Relaxed structures: Ga5AlP6

A uniaxial stress strained Ga5AlP6 along [010]. Positive strain is tensile. Indices refer to the conventional cell of the ordered crystal (Cm). On the cubic axes of the simpler crystal in which Al and Ga aren't told apart, [010] is of the type <110>. The atoms and the rest of the lattice relaxed, so that the only stress is the imposed one.

Ga5AlP6 (Cm), -1% uniaxial strain along [010], relaxed in PBE (VASP):
{"group": "Cm", "cell": {"a": 12.921, "b": 3.855, "c": 11.051, "beta": 115.32}, "sites": [["Al", "2a", 0.5, 0.5, 0.9999], ["Ga", "2a", 0, 0, 0.4997], ["Ga", "2a", 0.1667, 0.5, 0.8329], ["Ga", "2a", 0.1667, 0.5, 0.3331], ["Ga", "2a", 0.3332, 0, 0.6663], ["Ga", "2a", 0.3333, 0, 0.1663], ["P", "2a", 0, 0.5, 0.1249], ["P", "2a", 0.1663, 0, 0.9587], ["P", "2a", 0.1667, 0, 0.4587], ["P", "2a", 0.3333, 0.5, 0.292], ["P", "2a", 0.3336, 0.5, 0.7923], ["P", "2a", 0.5, 0, 0.6253]]}

Ga5AlP6 (Cm), -2% uniaxial strain along [010], relaxed in PBE (VASP):
{"group": "Cm", "cell": {"a": 12.934, "b": 3.816, "c": 11.097, "beta": 115.41}, "sites": [["Al", "2a", 0.5, 0.5, 0.9995], ["Ga", "2a", 0, 0, 0.4993], ["Ga", "2a", 0.1667, 0.5, 0.8326], ["Ga", "2a", 0.1667, 0.5, 0.3328], ["Ga", "2a", 0.3332, 0, 0.6659], ["Ga", "2a", 0.3333, 0, 0.166], ["P", "2a", 0, 0.5, 0.1254], ["P", "2a", 0.1663, 0, 0.959], ["P", "2a", 0.1667, 0, 0.459], ["P", "2a", 0.3333, 0.5, 0.2923], ["P", "2a", 0.3336, 0.5, 0.7926], ["P", "2a", 0.5, 0, 0.6256]]}

Ga5AlP6 (Cm), -3% uniaxial strain along [010], relaxed in PBE (VASP):
{"group": "Cm", "cell": {"a": 12.946, "b": 3.777, "c": 11.142, "beta": 115.49}, "sites": [["Al", "2a", 0.5, 0.5, 0.9991], ["Ga", "2a", 0, 0, 0.499], ["Ga", "2a", 0.1667, 0.5, 0.3324], ["Ga", "2a", 0.1667, 0.5, 0.8322], ["Ga", "2a", 0.3332, 0, 0.6655], ["Ga", "2a", 0.3333, 0, 0.1656], ["P", "2a", 0, 0.5, 0.1259], ["P", "2a", 0.1663, 0, 0.9593], ["P", "2a", 0.1667, 0, 0.4594], ["P", "2a", 0.3333, 0.5, 0.2927], ["P", "2a", 0.3336, 0.5, 0.7929], ["P", "2a", 0.5, 0, 0.626]]}

Ga5AlP6 (Cm), -3% uniaxial strain along [010], other dimensions held, relaxed in PBE (VASP):
{"group": "Cm", "cell": {"a": 12.91, "b": 3.777, "c": 11.005, "beta": 115.23}, "sites": [["Al", "2a", 0.5, 0.5, 0.9991], ["Ga", "2a", 0, 0, 0.4989], ["Ga", "2a", 0.1667, 0.5, 0.8321], ["Ga", "2a", 0.1668, 0.5, 0.3324], ["Ga", "2a", 0.3332, 0, 0.6655], ["Ga", "2a", 0.3333, 0, 0.1656], ["P", "2a", 0.0001, 0.5, 0.1259], ["P", "2a", 0.1664, 0, 0.9594], ["P", "2a", 0.1667, 0, 0.4594], ["P", "2a", 0.3333, 0.5, 0.2927], ["P", "2a", 0.3335, 0.5, 0.793], ["P", "2a", 0.4999, 0, 0.626]]}
